Relaxed structures: Mg2SnBr6

One point defect at a time was put into a sheet of Mg2SnBr6: Mg vacancy; Sn-on-Mg antisite. The perfect cell has 27 atoms. Its lattice was held, and the atoms relaxed.

A neutral Mg vacancy in a sheet of Mg2SnBr6, 27-atom cell, relaxed in PBE (VASP):
26
Lattice="-5.9962 -10.6894 0 11.9925 0 0 0 0 16.2705" pbc="T T F"
Br 2.012 -5.027 6.394
Br -2.133 -4.625 6.444
Br 6.274 -4.541 6.42
Br 3.747 -8.437 6.5
Br -0.065 -8.326 6.628
Br 8.012 -1.191 6.605
Br 0.048 -0.897 6.61
Br -3.91 -8.231 6.806
Br 3.98 -0.921 6.765
Sn 8.02 -3.473 8.028
Mg 4.162 -10.334 8.133
Mg 2.01 -7.271 8.055
Sn 0.139 -3.461 8.098
Mg -0.106 -10.509 8.154
Mg -4.034 -10.421 8.221
Mg -2.021 -7.283 8.189
Sn 3.945 -3.776 8.217
Br -0.079 -6.131 9.535
Br 1.943 -9.553 9.565
Br 8.143 -5.543 9.623
Br 9.84 -2.181 9.59
Br 3.674 -6.108 9.724
Br 6.227 -2.26 9.682
Br 5.982 -9.698 9.799
Br -1.972 -9.446 9.788
Br 2.058 -2.126 9.83

A neutral Sn-on-Mg antisite in a sheet of Mg2SnBr6, 27-atom cell, relaxed in PBE (VASP):
27
Lattice="-5.9962 -10.6894 0 11.9925 0 0 0 0 16.2705" pbc="T T F"
Br 5.996 -4.546 6.224
Br -1.992 -5.038 6.49
Br 1.992 -5.038 6.49
Br -3.81 -8.4 6.577
Br 3.81 -8.4 6.577
Br 4.009 -0.953 6.62
Br 7.984 -0.953 6.62
Br 0 -0.914 6.616
Br 0 -8.332 6.667
Mg -3.973 -10.575 8.148
Mg 3.973 -10.575 8.148
Sn 5.996 -7.073 8.069
Sn 0 -3.538 8.129
Sn 3.987 -3.485 8.126
Sn 8.005 -3.485 8.126
Mg 0 -10.554 8.177
Mg -1.95 -7.193 8.154
Mg 1.95 -7.193 8.154
Br 5.996 -9.504 9.649
Br -1.992 -9.45 9.642
Br 1.992 -9.45 9.642
Br 0 -6.12 9.676
Br 3.759 -6.063 9.785
Br 8.234 -6.063 9.785
Br 1.988 -2.007 9.786
Br 5.996 -2.02 9.789
Br 10.005 -2.007 9.786
